Relaxed structures: ZrTa2C3

One point defect at a time was put into ZrTa2C3: Zr vacancy; Ta vacancy; H interstitial. The perfect cell has 24 atoms. Its lattice was held, and the atoms relaxed.

A neutral H interstitial in ZrTa2C3 (P-3m1), 24-atom cell, relaxed in PBEsol:
{"group": "P3m1", "cell": {"a": 6.372, "c": 7.824}, "sites": [["C", "1a", 0, 0, 0.8144], ["C", "1b", "1/3", "2/3", 0.501], ["C", "1c", "2/3", "1/3", 0.1815], ["C", "3d", 0.0002, 0.5001, 0.8233], ["C", "3d", 0.1665, 0.3331, 0.1804], ["C", "3d", 0.333, 0.1665, 0.5021], ["H", "1a", 0, 0, 0.9628], ["Ta", "1a", 0, 0, 0.3404], ["Ta", "1c", "2/3", "1/3", 0.6636], ["Ta", "3d", 0.0008, 0.5004, 0.3403], ["Ta", "3d", 0.1689, 0.3379, 0.6631], ["Zr", "1b", "1/3", "2/3", 0.0023], ["Zr", "3d", 0.3439, 0.1719, 0.005]]}
